Orthorhombic Rb3CuMnO4 from first principles

The starting structure is that of K3Cu2O4 (Cmcm), with the Cu on one of its sites replaced by Mn, and K replaced by Rb.

Method
VASP relaxed the atoms and the lattice in PBE+U, with PBE PAW potentials (O, Mn_pv, Cu, Rb_sv), a 520 eV cutoff, Gaussian smearing of 0.05 eV, U = 3.9 eV on Mn d and 4×4×2 k-points along the computed cell's own vectors. r2SCAN was run once at that geometry, with no U, from the same starting spins. The spins are collinear and spin–orbit coupling is left out, so no moment has an orbital part. An atom's moment is the part within a sphere round it, so the atoms' moments needn't add up to the cell's. In a test, such moments on V to Ni lay typically 0.2 to 0.4 μB from measured ordered moments. In a test, a search of spin orders like the one below ended with antiparallel spins for three in four known antiferromagnets, and with parallel ones for seven in eight ferromagnets.

Computing times, on virtual CPUs of a shared server
Method | k-points | Work | Runs | Total CPU time
PBE+U (VASP) | 4×4×2 | 1 cell of 18 atoms, relaxed | 5 | 85 min
r2SCAN (VASP) | 4×4×2 | 1 cell of 18 atoms, fixed geometry | 1 | 40 min
A total includes any relaxation, mostly from another method's geometry, and further runs for band edges, spin states, other properties or references, whose cells and meshes can differ.

The PBE+U formation energy is against the pure elements, each relaxed by the same method but with no U on Mn. It includes the fitted corrections of Wang et al. (2021) that the Materials Project uses: −0.687 eV for each O and −1.668 eV for each Mn. In a test on known compounds, such values lay typically 0.05 eV per atom from measured enthalpies, and over 0.18 in one case of ten. It doesn't show whether the crystal is stable against other compounds.

Results
Property | Method and value
Net spin moment of the 18-atom cell | PBE+U gives 10.00 μB, r2SCAN gives 10.00 μB
Formation energy | PBE+U gives −1.542 eV/atom
Volume | PBE+U gives 19.74 Å³ per atom

In PBE+U the state given has parallel spins, and a gap at the computed k-points. Its spins started with sizes of 5 μB on Mn and 1 μB on Cu. The crystal was first relaxed from a start with parallel spins, and two other patterns of signs were then tried at that geometry. The first state is the one given. The nearest other had antiparallel spins that don't cancel, with a net moment of 2.00 μB for this cell, and lay within 1 meV per atom of Cu or Mn of it, above or below. So small a difference leaves the true order open. The relaxation kept the symmetry of the atoms and their starting spins. Any distortions of under 0.02 Å were then averaged out.

Structure
The crystal is orthorhombic, Cmcm (No. 63), with a = 6.441 Å, b = 9.768 Å, c = 11.297 Å. These and the sites are of the conventional cell, and the computed one has 18 atoms.

Element | Site | Position | Spin moment in PBE+U (μB) | Spin moment in r2SCAN (μB)
O | 16h | 0.2987, 0.4443, 0.1240 | 0.09 | 0.12
Mn | 4c | 0, 0.0519, 3/4 | 3.79 | 3.61
Cu | 4a | 0, 0, 0 | 0.53 | 0.58
Rb | 8f | 0, 0.6519, 0.0675 | 0.00 | 0.00
Rb | 4c | 0, 0.3055, 1/4 | 0.01 | 0.01